Relaxed structures: TaW2MoN4

In TaW2MoN4, one N atom in 16 (next to 3 Mo and 3 W) was replaced by C or O. All runs used one cell of 32 atoms, in which the atoms and the lattice relaxed.

C substituting for N (next to 3 Mo and 3 W) in TaW2MoN4 (P-6m2), 1 in 16, relaxed in r2SCAN:
{"group": "P3m1", "cell": {"a": 5.732, "c": 11.52}, "sites": [["C", "1a", 0, 0, 0.3812], ["Mo", "1c", "2/3", "1/3", 0.4989], ["Mo", "3d", 0.1664, 0.3329, 0.4995], ["N", "1a", 0, 0, 0.6215], ["N", "1b", "1/3", "2/3", 0.1248], ["N", "1b", "1/3", "2/3", 0.8769], ["N", "3d", 0.0016, 0.5008, 0.3786], ["N", "3d", 0.3331, 0.1665, 0.1242], ["N", "3d", 0.3331, 0.1665, 0.8756], ["N", "3d", 0.5013, 0.0025, 0.6198], ["Ta", "1c", "2/3", "1/3", 0.9999], ["Ta", "3d", 0.1668, 0.3337, 0.0004], ["W", "1c", "2/3", "1/3", 0.2506], ["W", "1c", "2/3", "1/3", 0.7484], ["W", "3d", 0.1618, 0.3235, 0.2525], ["W", "3d", 0.1686, 0.3373, 0.7488]]}

C substituting for N (next to 3 Mo and 3 W) in TaW2MoN4 (P-6m2), 1 in 16, relaxed in PBEsol:
{"group": "P3m1", "cell": {"a": 5.709, "c": 11.445}, "sites": [["C", "1a", 0, 0, 0.38], ["Mo", "1c", "2/3", "1/3", 0.499], ["Mo", "3d", 0.1665, 0.333, 0.4996], ["N", "1a", 0, 0, 0.6215], ["N", "1b", "1/3", "2/3", 0.1239], ["N", "1b", "1/3", "2/3", 0.8756], ["N", "3d", 0.001, 0.5005, 0.3787], ["N", "3d", 0.3332, 0.1666, 0.125], ["N", "3d", 0.3333, 0.1666, 0.8751], ["N", "3d", 0.5011, 0.0021, 0.6207], ["Ta", "1c", "2/3", "1/3", 0], ["Ta", "3d", 0.1668, 0.3336, 0.0003], ["W", "1c", "2/3", "1/3", 0.2512], ["W", "1c", "2/3", "1/3", 0.748], ["W", "3d", 0.1643, 0.3287, 0.2525], ["W", "3d", 0.1674, 0.3349, 0.7484]]}

O substituting for N (next to 3 Mo and 3 W) in TaW2MoN4 (P-6m2), 1 in 16, relaxed in r2SCAN:
{"group": "P3m1", "cell": {"a": 5.747, "c": 11.576}, "sites": [["Mo", "1c", "2/3", "1/3", 0.5009], ["Mo", "3d", 0.1683, 0.3365, 0.5061], ["N", "1a", 0, 0, 0.6189], ["N", "1b", "1/3", "2/3", 0.1198], ["N", "1b", "1/3", "2/3", 0.8741], ["N", "3d", 0.0013, 0.5006, 0.3814], ["N", "3d", 0.3332, 0.1666, 0.8779], ["N", "3d", 0.3336, 0.1668, 0.126], ["N", "3d", 0.5005, 0.0009, 0.6271], ["O", "1a", 0, 0, 0.3331], ["Ta", "1c", "2/3", "1/3", 0.0009], ["Ta", "3d", 0.1659, 0.3318, 0.9996], ["W", "1c", "2/3", "1/3", 0.2522], ["W", "1c", "2/3", "1/3", 0.7498], ["W", "3d", 0.1634, 0.3269, 0.7501], ["W", "3d", 0.1814, 0.3628, 0.2485]]}

O substituting for N (next to 3 Mo and 3 W) in TaW2MoN4 (P-6m2), 1 in 16, relaxed in PBEsol:
{"group": "P3m1", "cell": {"a": 5.72, "c": 11.497}, "sites": [["Mo", "1c", "2/3", "1/3", 0.5011], ["Mo", "3d", 0.1691, 0.3381, 0.5052], ["N", "1a", 0, 0, 0.6183], ["N", "1b", "1/3", "2/3", 0.1209], ["N", "1b", "1/3", "2/3", 0.874], ["N", "3d", 0.001, 0.5005, 0.3812], ["N", "3d", 0.3331, 0.1665, 0.8768], ["N", "3d", 0.3334, 0.1667, 0.1264], ["N", "3d", 0.5002, 0.0004, 0.6264], ["O", "1a", 0, 0, 0.3413], ["Ta", "1c", "2/3", "1/3", 0.0007], ["Ta", "3d", 0.166, 0.3319, 0.9996], ["W", "1c", "2/3", "1/3", 0.2521], ["W", "1c", "2/3", "1/3", 0.7492], ["W", "3d", 0.1649, 0.3298, 0.7494], ["W", "3d", 0.1793, 0.3585, 0.2492]]}
